Relaxed structures: MgIn3

In MgIn3, a fraction x of the In atoms was replaced by Al. Every composition used one cell of 8 atoms with 6 of these sites, and the atoms and the lattice relaxed.

MgIn3 (Fmmm), relaxed in LDA (VASP) (doubtful: the k-mesh, or the interpolation on it, may be too coarse):
{"group": "Fmmm", "cell": {"a": 6.268, "b": 6.352, "c": 9.257}, "sites": [["In", "4b", 0, 0, 0.5], ["In", "8f", 0.25, 0.25, 0.25], ["Mg", "4a", 0, 0, 0]]}

MgIn3 (Fmmm), relaxed in r2SCAN+rVV10+SOC (our DFT code) (doubtful: the k-mesh, or the interpolation on it, may be too coarse):
{"group": "Fmmm", "cell": {"a": 6.32, "b": 6.44, "c": 9.38}, "sites": [["In", "4b", 0, 0, 0.5], ["In", "8f", 0.25, 0.25, 0.25], ["Mg", "4a", 0, 0, 0]]}

MgIn3 (Fmmm), relaxed in TM (VASP) (doubtful: the k-mesh, or the interpolation on it, may be too coarse):
{"group": "Fmmm", "cell": {"a": 6.315, "b": 6.391, "c": 9.319}, "sites": [["In", "4b", 0, 0, 0.5], ["In", "8f", 0.25, 0.25, 0.25], ["Mg", "4a", 0, 0, 0]]}

MgIn3 (Fmmm), relaxed in HSE06 (our DFT code) (doubtful: the k-mesh, or the interpolation on it, may be too coarse):
{"group": "Fmmm", "cell": {"a": 6.418, "b": 6.561, "c": 9.391}, "sites": [["In", "4b", 0, 0, 0.5], ["In", "8f", 0.25, 0.25, 0.25], ["Mg", "4a", 0, 0, 0]]}

MgIn3 (Fmmm), relaxed in HSE12 (our DFT code) (doubtful: the k-mesh, or the interpolation on it, may be too coarse):
{"group": "Fmmm", "cell": {"a": 6.402, "b": 6.538, "c": 9.388}, "sites": [["In", "4b", 0, 0, 0.5], ["In", "8f", 0.25, 0.25, 0.25], ["Mg", "4a", 0, 0, 0]]}

MgAlIn2 (F222), relaxed in r2SCAN (our DFT code) (doubtful: the k-mesh, or the interpolation on it, may be too coarse):
{"group": "F222", "cell": {"a": 6.124, "b": 6.179, "c": 9.274}, "sites": [["Al", "4d", 0.25, 0.25, 0.75], ["In", "4b", 0, 0, 0.5], ["In", "4c", 0.25, 0.25, 0.25], ["Mg", "4a", 0, 0, 0]]}

MgAlIn2 (F222), relaxed in PBEsol (our DFT code) (doubtful: the k-mesh, or the interpolation on it, may be too coarse):
{"group": "F222", "cell": {"a": 6.119, "b": 6.18, "c": 9.211}, "sites": [["Al", "4d", 0.25, 0.25, 0.75], ["In", "4b", 0, 0, 0.5], ["In", "4c", 0.25, 0.25, 0.25], ["Mg", "4a", 0, 0, 0]]}

MgAlIn2 (F222), relaxed in r2SCAN+rVV10+SOC (our DFT code) (doubtful: the k-mesh, or the interpolation on it, may be too coarse):
{"group": "F222", "cell": {"a": 6.088, "b": 6.15, "c": 9.239}, "sites": [["Al", "4d", 0.25, 0.25, 0.75], ["In", "4b", 0, 0, 0.5], ["In", "4c", 0.25, 0.25, 0.25], ["Mg", "4a", 0, 0, 0]]}

MgAlIn2 (F222), relaxed in TM (VASP) (doubtful: the k-mesh, or the interpolation on it, may be too coarse):
{"group": "F222", "cell": {"a": 6.081, "b": 6.118, "c": 9.131}, "sites": [["Al", "4d", 0.25, 0.25, 0.75], ["In", "4b", 0, 0, 0.5], ["In", "4c", 0.25, 0.25, 0.25], ["Mg", "4a", 0, 0, 0]]}

MgAlIn2 (F222), relaxed in HSE06 (our DFT code) (doubtful: the k-mesh, or the interpolation on it, may be too coarse):
{"group": "F222", "cell": {"a": 6.19, "b": 6.308, "c": 9.149}, "sites": [["Al", "4d", 0.25, 0.25, 0.75], ["In", "4b", 0, 0, 0.5], ["In", "4c", 0.25, 0.25, 0.25], ["Mg", "4a", 0, 0, 0]]}

MgAlIn2 (F222), relaxed in HSE12 (our DFT code) (doubtful: the k-mesh, or the interpolation on it, may be too coarse):
{"group": "F222", "cell": {"a": 6.183, "b": 6.298, "c": 9.125}, "sites": [["Al", "4d", 0.25, 0.25, 0.75], ["In", "4b", 0, 0, 0.5], ["In", "4c", 0.25, 0.25, 0.25], ["Mg", "4a", 0, 0, 0]]}

Mg2Al3In3 (C222), relaxed in PBEsol (our DFT code):
{"group": "C222", "cell": {"a": 6.175, "b": 8.563, "c": 6.252}, "sites": [["Al", "2d", 0, 0, 0.5], ["Al", "4k", 0.25, 0.25, 0.2645], ["In", "2a", 0, 0, 0], ["In", "2b", 0, 0.5, 0], ["In", "2c", 0, 0.5, 0.5], ["Mg", "4k", 0.25, 0.25, 0.7478]]}

Mg2Al3In3 (C222), relaxed in LDA (VASP):
{"group": "C222", "cell": {"a": 6.112, "b": 8.482, "c": 6.187}, "sites": [["Al", "2d", 0, 0, 0.5], ["Al", "4k", 0.25, 0.25, 0.2646], ["In", "2a", 0, 0, 0], ["In", "2b", 0, 0.5, 0], ["In", "2c", 0, 0.5, 0.5], ["Mg", "4k", 0.25, 0.25, 0.7487]]}

Mg2Al3In3 (C222), relaxed in r2SCAN+rVV10+SOC (our DFT code):
{"group": "C222", "cell": {"a": 6.126, "b": 8.654, "c": 6.176}, "sites": [["Al", "2d", 0, 0, 0.5], ["Al", "4k", 0.25, 0.25, 0.2643], ["In", "2a", 0, 0, 0], ["In", "2b", 0, 0.5, 0], ["In", "2c", 0, 0.5, 0.5], ["Mg", "4k", 0.25, 0.25, 0.7483]]}

Mg2Al3In3 (C222), relaxed in TM (VASP):
{"group": "C222", "cell": {"a": 6.097, "b": 8.6, "c": 6.146}, "sites": [["Al", "2d", 0, 0, 0.5], ["Al", "4k", 0.25, 0.25, 0.2625], ["In", "2a", 0, 0, 0], ["In", "2b", 0, 0.5, 0], ["In", "2c", 0, 0.5, 0.5], ["Mg", "4k", 0.25, 0.25, 0.7467]]}

Mg2Al3In3 (C222), relaxed in HSE06 (our DFT code) (doubtful: the k-mesh, or the interpolation on it, may be too coarse):
{"group": "C222", "cell": {"a": 6.203, "b": 8.812, "c": 6.166}, "sites": [["Al", "2d", 0, 0, 0.5], ["Al", "4k", 0.25, 0.25, 0.2644], ["In", "2a", 0, 0, 0], ["In", "2b", 0, 0.5, 0], ["In", "2c", 0, 0.5, 0.5], ["Mg", "4k", 0.25, 0.25, 0.7479]]}

Mg2Al3In3 (C222), relaxed in HSE12 (our DFT code) (doubtful: the k-mesh, or the interpolation on it, may be too coarse):
{"group": "C222", "cell": {"a": 6.191, "b": 8.798, "c": 6.156}, "sites": [["Al", "2d", 0, 0, 0.5], ["Al", "4k", 0.25, 0.25, 0.2642], ["In", "2a", 0, 0, 0], ["In", "2b", 0, 0.5, 0], ["In", "2c", 0, 0.5, 0.5], ["Mg", "4k", 0.25, 0.25, 0.7478]]}

Mg2Al5In (C222), relaxed in PBEsol (our DFT code):
{"group": "C222", "cell": {"a": 5.899, "b": 8.454, "c": 5.927}, "sites": [["Al", "2a", 0, 0, 0], ["Al", "2b", 0, 0.5, 0], ["Al", "2d", 0, 0, 0.5], ["Al", "4k", 0.25, 0.25, 0.2363], ["In", "2c", 0, 0.5, 0.5], ["Mg", "4k", 0.25, 0.25, 0.7502]]}

Mg2Al5In (C222), relaxed in r2SCAN+rVV10+SOC (our DFT code):
{"group": "C222", "cell": {"a": 5.88, "b": 8.433, "c": 5.9}, "sites": [["Al", "2a", 0, 0, 0], ["Al", "2b", 0, 0.5, 0], ["Al", "2d", 0, 0, 0.5], ["Al", "4k", 0.25, 0.25, 0.2364], ["In", "2c", 0, 0.5, 0.5], ["Mg", "4k", 0.25, 0.25, 0.7504]]}

Mg2Al5In (C222), relaxed in TM (VASP):
{"group": "C222", "cell": {"a": 5.858, "b": 8.376, "c": 5.882}, "sites": [["Al", "2a", 0, 0, 0], ["Al", "2b", 0, 0.5, 0], ["Al", "2d", 0, 0, 0.5], ["Al", "4k", 0.25, 0.25, 0.2374], ["In", "2c", 0, 0.5, 0.5], ["Mg", "4k", 0.25, 0.25, 0.7518]]}

Mg2Al5In (C222), relaxed in HSE06 (our DFT code) (doubtful: the k-mesh, or the interpolation on it, may be too coarse):
{"group": "C222", "cell": {"a": 5.948, "b": 8.531, "c": 5.92}, "sites": [["Al", "2a", 0, 0, 0], ["Al", "2b", 0, 0.5, 0], ["Al", "2d", 0, 0, 0.5], ["Al", "4k", 0.25, 0.25, 0.2353], ["In", "2c", 0, 0.5, 0.5], ["Mg", "4k", 0.25, 0.25, 0.7506]]}

Mg2Al5In (C222), relaxed in HSE12 (our DFT code) (doubtful: the k-mesh, or the interpolation on it, may be too coarse):
{"group": "C222", "cell": {"a": 5.936, "b": 8.523, "c": 5.91}, "sites": [["Al", "2a", 0, 0, 0], ["Al", "2b", 0, 0.5, 0], ["Al", "2d", 0, 0, 0.5], ["Al", "4k", 0.25, 0.25, 0.2355], ["In", "2c", 0, 0.5, 0.5], ["Mg", "4k", 0.25, 0.25, 0.7507]]}

MgAl3 (Fmmm), relaxed in r2SCAN (our DFT code):
{"group": "Fmmm", "cell": {"a": 5.77, "b": 5.772, "c": 8.328}, "sites": [["Al", "4b", 0, 0, 0.5], ["Al", "8f", 0.25, 0.25, 0.25], ["Mg", "4a", 0, 0, 0]]}

MgAl3 (Fmmm), relaxed in PBEsol (our DFT code):
{"group": "Fmmm", "cell": {"a": 5.783, "b": 5.785, "c": 8.358}, "sites": [["Al", "4b", 0, 0, 0.5], ["Al", "8f", 0.25, 0.25, 0.25], ["Mg", "4a", 0, 0, 0]]}

MgAl3 (Fmmm), relaxed in LDA (VASP):
{"group": "Fmmm", "cell": {"a": 5.744, "b": 5.745, "c": 8.29}, "sites": [["Al", "4b", 0, 0, 0.5], ["Al", "8f", 0.25, 0.25, 0.25], ["Mg", "4a", 0, 0, 0]]}

MgAl3 (Fmmm), relaxed in r2SCAN+rVV10+SOC (our DFT code):
{"group": "Fmmm", "cell": {"a": 5.765, "b": 5.767, "c": 8.31}, "sites": [["Al", "4b", 0, 0, 0.5], ["Al", "8f", 0.25, 0.25, 0.25], ["Mg", "4a", 0, 0, 0]]}

MgAl3 (Fmmm), relaxed in TM (VASP):
{"group": "Fmmm", "cell": {"a": 5.742, "b": 5.743, "c": 8.269}, "sites": [["Al", "4b", 0, 0, 0.5], ["Al", "8f", 0.25, 0.25, 0.25], ["Mg", "4a", 0, 0, 0]]}
